Relaxed structures: Zr5Al2C3

Biaxial strain was applied to Zr5Al2C3 in the (0001) plane. Positive strain is tensile. Indices refer to the conventional cell of the ordered crystal (R-3m). The atoms and the rest of the lattice relaxed, so that the only stress is the imposed one.

Zr5Al2C3 (R-3m), -1.5% biaxial strain in the (0001) plane, relaxed in PBEsol (VASP):
{"group": "R-3m", "cell": {"a": 3.253, "c": 51.923}, "sites": [["Al", "6c", 0, 0, 0.4036], ["C", "3a", 0, 0, 0], ["C", "6c", 0, 0, 0.1395], ["Zr", "3b", 0, 0, 0.5], ["Zr", "6c", 0, 0, 0.2168], ["Zr", "6c", 0, 0, 0.3089]]}

Zr5Al2C3 (R-3m), -3% biaxial strain in the (0001) plane, relaxed in PBEsol (VASP):
{"group": "R-3m", "cell": {"a": 3.203, "c": 52.394}, "sites": [["Al", "6c", 0, 0, 0.4037], ["C", "3a", 0, 0, 0], ["C", "6c", 0, 0, 0.1396], ["Zr", "3b", 0, 0, 0.5], ["Zr", "6c", 0, 0, 0.2169], ["Zr", "6c", 0, 0, 0.3089]]}

Zr5Al2C3 (R-3m), -4.5% biaxial strain in the (0001) plane, relaxed in PBEsol (VASP):
{"group": "R-3m", "cell": {"a": 3.154, "c": 52.969}, "sites": [["Al", "6c", 0, 0, 0.4038], ["C", "3a", 0, 0, 0], ["C", "6c", 0, 0, 0.1397], ["Zr", "3b", 0, 0, 0.5], ["Zr", "6c", 0, 0, 0.2169], ["Zr", "6c", 0, 0, 0.3088]]}

Zr5Al2C3 (R-3m), -4.5% biaxial strain in the (0001) plane, other dimensions held, relaxed in PBEsol (VASP):
{"group": "R-3m", "cell": {"a": 3.154, "c": 51.474}, "sites": [["Al", "6c", 0, 0, 0.4035], ["C", "3a", 0, 0, 0], ["C", "6c", 0, 0, 0.1393], ["Zr", "3b", 0, 0, 0.5], ["Zr", "6c", 0, 0, 0.2176], ["Zr", "6c", 0, 0, 0.3085]]}
